Trigonal MgMnS2 from first principles

MgMnS2 was derived from CdMnS2 (Cm; itself made from CdS by substitution) by relaxing it anew from a structure of space group R3m, then replacing Cd by Mg.

We optimised the atoms and lattice with plane-wave PBEsol in VASP, keeping the symmetry. For comparison we relaxed it with the machine-learned potential SevenNet-0.

Computing times, on virtual CPUs of a shared server
Method | k-points | One run
PBEsol (VASP) | 11×11×11 | 4.6 min on 1 CPU
SevenNet-0 | n/a | under 1 s on 1 CPU
One run is the wall time to compute the 4-atom cell from scratch, at fixed geometry with those k-points, plus any analysis of its bands, orbitals and charges, which differs between methods.

The formation energy's elemental references include antiferromagnetic fcc Mn and the S8 molecule. In PBEsol, the conduction edge lies off the points of symmetry and was only roughly located, which at times puts the electron mass 10% or more off. Bulk MgMnS2 was computed with parallel spins. At its relaxed geometry under PBEsol, the lower of two antiparallel starts ends about 170 meV per magnetic atom lower, so the moment, gap and stability given are not the ground state's.

The crystal is trigonal (R3m). Its primitive cell in extended XYZ format, in Å:
4
Lattice="-3.9682 0 0 1.9841 -3.4366 0 1.9841 1.1455 6.398" pbc="T T T"
S 0 -2.291 3.958
S -1.984 -1.146 0.832
Mn 1.984 -1.146 3.201
Mg 0 0 0.007

Mg has 4 S at 2.44 to 2.45 Å; Mn has 4 S at 2.37 to 2.41 Å.

Band gap (eV): PBEsol gives 0.46
Formation energy (eV/atom): PBEsol gives −0.904, SevenNet-0 gives −0.980
Spin moment per atom (μB): PBEsol gives 1.25
Volume per atom (Å³): PBEsol gives 21.81, SevenNet-0 gives 22.57
Bulk modulus (GPa): SevenNet-0 gives 53
Harmonic-mean electron mass (m_e): PBEsol gives 2.760
Harmonic-mean hole mass (m_e): PBEsol gives 0.47

In PBEsol the valence edge is mainly Mn d and S p; the conduction edge is mainly Mn d.

At 0 K, SevenNet-0 finds no imaginary vibration in a supercell of 32 atoms.